Relaxed structures: In5AlNAs5

In In5AlNAs5, every Al atom was replaced by B or Ga. Each began in the structure of In5AlNAs5, and the atoms and the lattice relaxed within its symmetry.

In5AlNAs5 (Cm), relaxed in PBEsol (Quantum ESPRESSO):
{"group": "Cm", "cell": {"a": 21.225, "b": 4.124, "c": 7.175, "beta": 109.65}, "sites": [["Al", "2a", 0.0619, 0, 0.3988], ["As", "2a", 0.0075, 0.5, 0.4779], ["As", "2a", 0.0107, 0, 0.0329], ["As", "2a", 0.1699, 0.5, 0.0058], ["As", "2a", 0.3275, 0, 0.9855], ["As", "2a", 0.328, 0.5, 0.5097], ["In", "2a", 0.0413, 0.5, 0.8616], ["In", "2a", 0.1937, 0.5, 0.4013], ["In", "2a", 0.1975, 0, 0.822], ["In", "2a", 0.3725, 0, 0.3678], ["In", "2a", 0.3825, 0.5, 0.8925], ["N", "2a", 0.1569, 0, 0.4942]]}

In5BNAs5 (Cm), unstable to distortion according to a learned potential, relaxed in PBEsol (Quantum ESPRESSO):
{"group": "Cm", "cell": {"a": 20.564, "b": 4.05, "c": 7.066, "beta": 109.29}, "sites": [["As", "2a", 0.016, 0.5, 0.5661], ["As", "2a", 0.0168, 0, 0.9647], ["As", "2a", 0.1731, 0.5, 0.3343], ["As", "2a", 0.3247, 0, 0.6709], ["As", "2a", 0.3286, 0.5, 0.1459], ["B", "2a", 0.0661, 0, 0.74], ["In", "2a", 0.0406, 0.5, 0.2189], ["In", "2a", 0.1884, 0.5, 0.9758], ["In", "2a", 0.1914, 0, 0.5711], ["In", "2a", 0.3766, 0, 0.3855], ["In", "2a", 0.3856, 0.5, 0.8699], ["N", "2a", 0.1422, 0, 0.8069]]}

In5GaNAs5 (Cm), relaxed in r2SCAN (VASP):
{"group": "Cm", "cell": {"a": 21.378, "b": 4.139, "c": 7.208, "beta": 109.64}, "sites": [["As", "2a", 0.0078, 0.5, 0.5324], ["As", "2a", 0.0093, 0, 0.9868], ["As", "2a", 0.1693, 0.5, 0.3346], ["As", "2a", 0.3277, 0, 0.67], ["As", "2a", 0.3287, 0.5, 0.1495], ["Ga", "2a", 0.0599, 0, 0.7232], ["In", "2a", 0.0415, 0.5, 0.2165], ["In", "2a", 0.195, 0.5, 0.9908], ["In", "2a", 0.1981, 0, 0.5725], ["In", "2a", 0.373, 0, 0.3789], ["In", "2a", 0.3814, 0.5, 0.8724], ["N", "2a", 0.1584, 0, 0.8225]]}

In5GaNAs5 (Cm), relaxed in PBEsol (Quantum ESPRESSO):
{"group": "Cm", "cell": {"a": 21.306, "b": 4.115, "c": 7.187, "beta": 109.64}, "sites": [["As", "2a", 0.007, 0.5, 0.5335], ["As", "2a", 0.01, 0, 0.9885], ["As", "2a", 0.1703, 0.5, 0.3341], ["As", "2a", 0.3273, 0, 0.6696], ["As", "2a", 0.3282, 0.5, 0.1472], ["Ga", "2a", 0.0601, 0, 0.7236], ["In", "2a", 0.0421, 0.5, 0.2201], ["In", "2a", 0.1943, 0.5, 0.9868], ["In", "2a", 0.1975, 0, 0.5734], ["In", "2a", 0.3724, 0, 0.3779], ["In", "2a", 0.3822, 0.5, 0.8728], ["N", "2a", 0.1585, 0, 0.8227]]}
